Crystal record: Zr3PbO8 (C222)

This crystal was derived from PbO2 (I41/amd) by replacing 75% of the Pb by Zr in an ordered pattern.

Method
r2SCAN: meta-GGA DFT (our DFT code), gave the structure
HSE06: hybrid DFT (our DFT code), relaxed for itself
PBEsol: plane-wave DFT (our DFT code), relaxed for itself

Computing times, on virtual CPUs of a shared AMD EPYC server
Method | k-points | One run
r2SCAN (our DFT code) | 6×6×6 | 1.9 min on 1 CPU
PBEsol (our DFT code) | 6×6×6 | 67 s on 1 CPU
revTPSS (VASP) | 6×6×6 | not given
HSE06 (our DFT code) | 3×3×3 | 83 s on 1 CPU
One run is the wall time to compute the 12-atom cell from scratch, at fixed geometry with those k-points, plus any analysis of its bands, orbitals and charges, which differs between methods. Semilocal runs correct the energies, forces and stresses of HSE06 (our DFT code) for a coarse k-mesh, and a single run's time leaves them out.

Spin-orbit coupling is left out of the properties listed below, though the crystal holds Pb. The HSE06 k-mesh is coarse, which can put its gap about 0.05 eV off.

Properties
Property | Method and value
Band gap (eV) | r2SCAN gives 3.24, HSE06 gives 4.44, PBEsol gives 2.72
Formation energy (eV/atom) | r2SCAN gives −2.981, HSE06 gives −2.843, PBEsol gives −2.791
Volume per atom (Å³) | r2SCAN gives 14.79, HSE06 gives 14.62, PBEsol gives 14.70
Bulk modulus (GPa) | PBEsol gives 163
Harmonic-mean electron mass (m_e) | r2SCAN gives 1.887, HSE06 gives 1.913, PBEsol gives 1.694
Shear modulus (GPa) | PBEsol gives 30

In r2SCAN the gap is nearly direct in this ordered cell; the valence edge is mainly O p; the conduction edge is mainly Pb s and O p.

Stability
At 0 K, r2SCAN finds no imaginary vibration at the zone centre. Its r2SCAN energy of mixing from PbO2 and ZrO2 in the I41/amd structure is +16 meV/atom.

Structure
The crystal is orthorhombic (C222). Its primitive cell in POSCAR format:
Zr3PbO8
1.0
0 4.028 4.028
0 -4.0285 4.0285
5.4689 -2.014 -2.014
O Zr Pb
8 3 1
Direct
0.7967 0.5 0.5934
0.3014 0 0.6028
0.2011 0.2451 0.894
0.6929 0.7549 0.894
0.7989 0.2451 0.106
0.3071 0.7549 0.106
0.6986 0 0.3972
0.2033 0.5 0.4066
0 0.2472 0.5
0.5 0.7528 0.5
0.5 0 0
0 0.5 0